Relaxed structures: Mn2P2S3Se3

In Mn2P2S3Se3, every Mn atom was replaced by Fe, Co or Ni. Each began in the structure of Mn2P2S3Se3, and the atoms and the lattice relaxed within its symmetry.

Co2P2S3Se3 (R3), relaxed in rev-vdW-DF2 (VASP):
{"group": "R3", "cell": {"a": 5.995, "c": 18.16}, "sites": [["Co", "3a", 0, 0, 0.1765], ["Co", "3a", 0, 0, 0.844], ["P", "3a", 0, 0, 0.4171], ["P", "3a", 0, 0, 0.5418], ["S", "9b", 0.0012, 0.3318, 0.245], ["Se", "9b", 0.0006, 0.5899, 0.4285]]}

Ni2P2S3Se3 (R3), spin-polarized, relaxed in rev-vdW-DF2 (VASP):
{"group": "R3", "cell": {"a": 5.97, "c": 18.96}, "sites": [["Ni", "3a", 0, 0, 0.1604], ["Ni", "3a", 0, 0, 0.8274], ["P", "3a", 0, 0, 0.4443], ["P", "3a", 0, 0, 0.5608], ["S", "9b", 0.001, 0.3384, 0.4204], ["Se", "9b", 0.0338, 0.7003, 0.9153]]}
